Relaxed structures: Pd2Ge

The amount of Pb in Pd2Ge was varied, by putting it in place of one Pd atom (11-fold site) in cells of 27, 18 and 9 atoms. In each cell the atoms and the lattice relaxed.

Pd2Ge (P-62m), relaxed in HSE12s+SOC:
{"group": "P-62m", "cell": {"a": 6.659, "c": 3.477}, "sites": [["Ge", "1a", 0, 0, 0], ["Ge", "2d", "1/3", "2/3", 0.5], ["Pd", "3f", 0, 0.3943, 0], ["Pd", "3g", 0, 0.7336, 0.5]]}

Pb substituting for Pd (11-fold site) in Pd2Ge (P-62m), 5.56% Pb, relaxed in r2SCAN:
27
Lattice="-3.378 -5.8521 -3.5455 -3.3775 5.8499 -3.5425 6.757 -0.0006 -3.5455" pbc="T T T"
Pb 1.364 -2.362 -7.229
Ge 3.312 -5.737 -7.067
Ge -0.122 0.212 -7.063
Pd -2.644 0.079 -7.013
Pd 1.254 2.329 -7.013
Ge -3.224 -2.009 -5.689
Ge 3.352 1.788 -5.689
Pd -0.813 -1.579 -5.38
Pd 1.774 -0.085 -5.38
Pd 2.417 -4.187 -5.29
Pd -4.985 0.082 -5.314
Pd 2.422 4.358 -5.314
Ge -3.382 1.959 -5.24
Ge -0.005 3.908 -5.24
Ge -0.114 -3.967 -5.087
Ge 3.493 -1.885 -5.087
Pd -0.92 1.593 -5.122
Pd -2.155 -3.456 -3.564
Pd -2.661 -0.28 -3.593
Ge 0.075 -0.13 -3.555
Pd 4.071 0.139 -3.564
Pd 1.573 2.165 -3.593
Pd 1.344 -2.328 -3.459
Pd -2.087 3.614 -3.465
Pd -0.869 1.504 -1.981
Pd -0.848 -1.562 -1.694
Pd 1.777 -0.047 -1.694

Pb substituting for Pd (11-fold site) in Pd2Ge (P-62m), 5.56% Pb, relaxed in PBEsol:
27
Lattice="-3.3724 -5.86 -3.4593 -3.3835 5.8604 -3.4496 6.7611 -0.0094 -3.4593" pbc="T T T"
Pb 1.365 -2.363 -7.063
Ge 3.315 -5.742 -6.879
Ge -0.115 0.2 -6.893
Pd -2.626 0.068 -6.837
Pd 1.254 2.308 -6.837
Ge -3.211 -2.023 -5.549
Ge 3.358 1.769 -5.549
Pd -0.804 -1.604 -5.261
Pd 1.791 -0.106 -5.261
Pd 2.41 -4.175 -5.157
Pd -4.967 0.083 -5.181
Pd 2.411 4.343 -5.181
Ge -3.388 1.971 -5.12
Ge -0.013 3.92 -5.12
Ge -0.113 -3.979 -4.952
Ge 3.502 -1.892 -4.952
Pd -0.932 1.614 -4.993
Pd -2.167 -3.451 -3.463
Pd -2.643 -0.295 -3.518
Ge 0.072 -0.125 -3.475
Pd 4.072 0.151 -3.463
Pd 1.577 2.141 -3.518
Pd 1.338 -2.317 -3.372
Pd -2.094 3.627 -3.36
Pd -0.872 1.511 -1.931
Pd -0.849 -1.562 -1.635
Pd 1.777 -0.046 -1.635

Pb substituting for Pd (11-fold site) in Pd2Ge (P-62m), 5.56% Pb, relaxed in HSE06:
27
Lattice="-3.3937 -5.8919 -3.4692 -3.4003 5.8894 -3.4589 6.7994 -0.007 -3.4692" pbc="T T T"
Pb 1.364 -2.362 -7.097
Ge 3.348 -5.798 -6.891
Pd -2.653 0.078 -6.859
Ge -0.132 0.228 -6.924
Pd 1.259 2.336 -6.859
Ge -3.212 -2.039 -5.568
Ge 3.372 1.762 -5.568
Pd -0.804 -1.595 -5.28
Pd 1.783 -0.101 -5.28
Pd 2.42 -4.191 -5.208
Pd -5.001 0.09 -5.18
Pd 2.422 4.376 -5.18
Ge -3.4 1.982 -5.137
Ge -0.016 3.935 -5.137
Ge -0.121 -4 -4.981
Ge 3.525 -1.895 -4.981
Pd -0.932 1.614 -5.013
Pd -2.147 -3.48 -3.476
Pd -2.658 -0.279 -3.512
Ge 0.072 -0.125 -3.473
Pd 4.087 0.12 -3.476
Pd 1.571 2.162 -3.512
Pd 1.347 -2.333 -3.388
Pd -2.094 3.627 -3.357
Pd -0.871 1.509 -1.896
Pd -0.848 -1.575 -1.637
Pd 1.788 -0.053 -1.637

Pb substituting for Pd (11-fold site) in Pd2Ge (P-62m), 8.33% Pb, relaxed in r2SCAN:
{"group": "Amm2", "cell": {"a": 7.348, "b": 11.677, "c": 6.687}, "sites": [["Ge", "2a", 0, 0, 0.9489], ["Ge", "2b", 0.5, 0, 0.0127], ["Ge", "8f", 0.2758, 0.1764, 0.5047], ["Pb", "2a", 0, 0, 0.4052], ["Pd", "2b", 0.5, 0, 0.3879], ["Pd", "4c", 0.2744, 0, 0.73], ["Pd", "4d", 0, 0.2042, 0.8129], ["Pd", "4e", 0.5, 0.1986, 0.8065], ["Pd", "8f", 0.2434, 0.1274, 0.1319]]}

Pb substituting for Pd (11-fold site) in Pd2Ge (P-62m), 8.33% Pb, relaxed in PBEsol:
18
Lattice="3.334 -5.7746 0 3.3896 5.8067 0 0 0 7.1966" pbc="T T T"
Pd 1.292 -2.237 0
Ge 0.05 -0.087 0
Pd 4.076 -0.023 0
Pd 1.371 2.265 0
Pd 2.434 -4.216 1.602
Ge 3.472 -1.892 1.621
Ge 3.292 1.853 1.621
Pd 1.737 -0.023 1.861
Pd 2.541 4.292 1.861
Ge 3.166 -5.483 3.598
Pb 1.352 -2.342 3.598
Pd 4.045 -0.003 3.598
Pd 1.37 2.302 3.598
Pd 1.736 -0.023 5.336
Pd 2.541 4.292 5.336
Pd 2.434 -4.216 5.594
Ge 3.472 -1.892 5.576
Ge 3.292 1.853 5.576

Pb substituting for Pd (11-fold site) in Pd2Ge (P-62m), 8.33% Pb, relaxed in HSE06:
{"group": "Amm2", "cell": {"a": 7.209, "b": 11.757, "c": 6.712}, "sites": [["Ge", "2a", 0, 0, 0.0155], ["Ge", "2b", 0.5, 0, 0.95], ["Ge", "8f", 0.2248, 0.1767, 0.5068], ["Pb", "2b", 0.5, 0, 0.4041], ["Pd", "2a", 0, 0, 0.3886], ["Pd", "4c", 0.2239, 0, 0.7311], ["Pd", "4d", 0, 0.1995, 0.808], ["Pd", "4e", 0.5, 0.1993, 0.802], ["Pd", "8f", 0.2573, 0.1279, 0.133]]}

Pb substituting for Pd (11-fold site) in Pd2Ge (P-62m), 16.7% Pb, relaxed in r2SCAN:
9
Lattice="0.0005 -0.0009 3.8255 3.3222 -5.7543 0.0019 3.4947 5.8538 -0.001" pbc="T T T"
Ge 3.197 -5.538 0.002
Pb 1.343 -2.325 0.001
Pd 4.036 -0.036 0.001
Pd 1.508 2.34 0
Pd 2.429 -4.207 1.915
Ge 3.645 -1.861 1.913
Pd 1.658 -0.01 1.913
Ge 3.284 1.767 1.913
Pd 2.674 4.413 1.912

Pb substituting for Pd (11-fold site) in Pd2Ge (P-62m), 16.7% Pb, relaxed in PBEsol:
9
Lattice="-0.0002 0.0003 3.7961 3.2956 -5.7082 -0.0004 3.4673 5.8073 0.0002" pbc="T T T"
Ge 3.175 -5.5 0
Pb 1.335 -2.313 0
Pd 4.003 -0.027 0
Pd 1.489 2.327 0
Pd 2.411 -4.176 1.898
Ge 3.607 -1.846 1.898
Pd 1.647 -0.012 1.898
Ge 3.262 1.76 1.898
Pd 2.654 4.375 1.898

Pb substituting for Pd (11-fold site) in Pd2Ge (P-62m), 16.7% Pb, relaxed in HSE12s+SOC:
9
Lattice="0.0007 -0.0012 3.7668 3.3206 -5.7514 0.0026 3.5164 5.8645 -0.0013" pbc="T T T"
Pb 1.352 -2.341 0.001
Pd 4.028 -0.015 0.001
Pd 1.515 2.369 0
Pd 2.428 -4.206 1.886
Ge 3.666 -1.856 1.884
Pd 1.656 -0.006 1.884
Ge 3.291 1.762 1.883
Pd 2.693 4.427 1.882
Ge 3.204 -5.55 3.769

Pb substituting for Pd (11-fold site) in Pd2Ge (P-62m), 16.7% Pb, relaxed in HSE06:
9
Lattice="0.0007 -0.0011 3.7909 3.3238 -5.7569 0.0025 3.5036 5.8608 -0.0012" pbc="T T T"
Pb 1.352 -2.341 0.001
Pd 4.025 -0.025 0.001
Pd 1.513 2.363 0
Pd 2.433 -4.214 1.898
Ge 3.658 -1.863 1.896
Pd 1.654 -0.005 1.896
Ge 3.288 1.762 1.895
Pd 2.681 4.426 1.894
Ge 3.205 -5.551 3.793
